Crystal record: PbNbNO2 (P4/mmm)

This crystal was built from BaTaNO2 (P4/mmm) by replacing Ba by Pb, then replacing Ta by Nb.

How was it computed?
r2SCAN: meta-GGA DFT (VASP), gave the structure
HSEsol: hybrid DFT (VASP), at the r2SCAN geometry
PBEsol: plane-wave DFT (VASP), relaxed for itself
CHGNet 0.3.0: machine-learned potential, relaxed for itself

Computing times, on virtual CPUs of a shared Intel Xeon server
Method | k-points | One run
r2SCAN (VASP) | 9×9×9 | 2 min on 1 CPU
PBEsol (VASP) | 9×9×9 | 51 s on 1 CPU
rSCAN (VASP) | 9×9×9 | 2.4 min on 1 CPU
HSEsol (VASP) | 5×5×5 | 4.4 min on 6 CPUs
CHGNet 0.3.0 | n/a | under 1 s on 1 CPU
One run is the wall time to compute the 5-atom cell from scratch, at fixed geometry with those k-points, plus any analysis of its bands, orbitals and charges, which differs between methods.

A machine-learned potential finds that this structure, once disturbed, distorts and gains at least 62 meV per atom. Spin-orbit coupling is left out of the properties listed below, though the crystal holds Pb.

Where are the atoms?
data_PbNbNO2
_symmetry_space_group_name_H-M 'P4/mmm'
_symmetry_Int_Tables_number 123
_cell_length_a 4.025
_cell_length_b 4.025
_cell_length_c 4.131
_cell_angle_alpha 90
_cell_angle_beta 90
_cell_angle_gamma 90
loop_
_atom_site_label
_atom_site_fract_x
_atom_site_fract_y
_atom_site_fract_z
N1 0.5 0.5 0
O1 0 0.5 0.5
Pb1 0 0 0
Nb1 0.5 0.5 0.5

Nb has 2 N at 2.07 and 4 O at 2.01 Å.

What does the calculation predict?
Property | Method and value
Band gap (eV) | r2SCAN gives 0.25, HSEsol gives 0.66, PBEsol gives 0.00
Formation energy (eV/atom) | r2SCAN gives −1.647, PBEsol gives −1.527
Volume per atom (Å³) | r2SCAN gives 13.38, PBEsol gives 13.21, CHGNet 0.3.0 gives 13.84
Bulk modulus (GPa) | CHGNet 0.3.0 gives 173
Highest TO phonon at Γ (cm⁻¹) | PBEsol gives 540, CHGNet 0.3.0 gives 457

What is known of its stability?
At 0 K, PBEsol finds it unstable, with imaginary vibration at the zone centre (down to 335i cm⁻¹).